Computed properties of Ta4GeSiN2 (P-6m2)

This crystal was built from V4GeSiN2 (P-6m2) by replacing V by Ta.

The geometry is from r2SCAN (our DFT code, 500 eV cutoff) under symmetry constraints. Values from PBEsol (our DFT code) follow a separate relaxation.

Computing times, on virtual CPUs of a shared AMD EPYC server
Method | k-points | One run
r2SCAN (our DFT code) | 16×16×3 | 61 s on 1 CPU
PBEsol (our DFT code) | 16×16×3 | 38 s on 1 CPU
SCAN (GPAW) | 16×16×3 | not given
HSE06 (our DFT code) | 13×13×3 | 42 s on 8 CPUs
HISS+SOC (our DFT code) | 13×13×3 | 2.5 min on 16 CPUs
One run is the wall time to compute the 8-atom cell from scratch, at fixed geometry with those k-points, plus any analysis of its bands, orbitals and charges, which differs between methods.

The resistivity is only the part that phonons cause in a perfect, ordered crystal, by the Boltzmann equation with harmonic phonons and no thermal expansion. In tests, half of 74 compounds measured 1.1 to 2 times r2SCAN's value, or 1.2 to 2.1 times PBEsol's, in part from their defects. A quarter measured more, carbides often several times as much, and a few about a third less than was computed. Spin-orbit coupling is left out, and can matter with Ta: in tests with Ta, W, Re, Ir and Pt, leaving it out put the resistivity 4 to 36% low. The mean over directions is the inverse of the mean conductivity, and is near a polycrystal's value.

The crystal is hexagonal (P-6m2). Its primitive cell in extended XYZ format, in Å:
8
Lattice="3.2469 0 0 -1.6234 2.8119 0 0 0 12.0199" pbc="T T T"
N 1.623 0.937 3.023
N 1.623 0.937 8.997
Si 0 1.875 6.01
Ta 0 0 4.171
Ta 0 0 7.848
Ta 0 1.875 1.916
Ta 0 1.875 10.104
Ge 0 0 0

At 0 K, r2SCAN finds an imaginary vibration in a supercell of 400 atoms, which may only come from too few k-points, though PBEsol finds no imaginary vibration in a supercell of 400 atoms.

Property | Method and value
Formation energy (eV/atom) | r2SCAN gives −0.596, PBEsol gives −0.686
Volume per atom (Å³) | r2SCAN gives 13.72, PBEsol gives 13.52
Resistivity from phonons at 300 K (mean over directions), in μΩ cm | PBEsol gives 34.0
Bulk modulus (GPa) | PBEsol gives 237

It has no band gap in r2SCAN, and the states at the Fermi level are mainly Ta d. It has none in HSE06 or HISS+SOC either. The machine-learned potential PET-OMAD-S has no result, as it relaxes the crystal to another structure.